TiWSi4 (Amm2)

The starting structure is that of TiSi2 (Cmcm), with half of the Ti replaced by W in one ordered arrangement.

Structure relaxed by PBE in the program VASP. Relaxed separately: the machine-learned potential SevenNet-0.

Computing times, on virtual CPUs of a shared server
Method | k-points | One run
PBE (VASP) | 11×10×11 | 3.7 min on 2 CPUs
SevenNet-0 | n/a | under 1 s on 1 CPU
One run is the wall time to compute the 6-atom cell from scratch, at fixed geometry with those k-points, plus any analysis of its bands, orbitals and charges, which differs between methods.

A machine-learned potential finds that this structure, once disturbed, distorts and gains at least 7 meV per atom. The density of states is a broadened average over interpolated bands, and can be 20% or more from the value at the Fermi level itself.

The crystal is orthorhombic (Amm2). Its primitive cell in extended XYZ format, in Å:
6
Lattice="-3.3814 0 0 0 -3.8945 0 1.6907 0 6.4554" pbc="T T T"
Si 0 -1.947 5.647
Si -1.691 0 0.771
Si -1.691 -1.947 3.345
Si 0 0 3.161
Ti 0 -1.947 1.309
W -1.691 0 5.132

Property | Method and value
Formation energy (eV/atom) | PBE gives −0.217, SevenNet-0 gives −0.433
Volume per atom (Å³) | PBE gives 14.17, SevenNet-0 gives 14.12
Bulk modulus (GPa) | SevenNet-0 gives 172
Density of states at E_F (states/eV per atom) | PBE gives 0.56

It has no band gap in PBE, and the states at the Fermi level are mainly W d and Ti d.

At 0 K, SevenNet-0 finds a vibration that is very soft or unstable.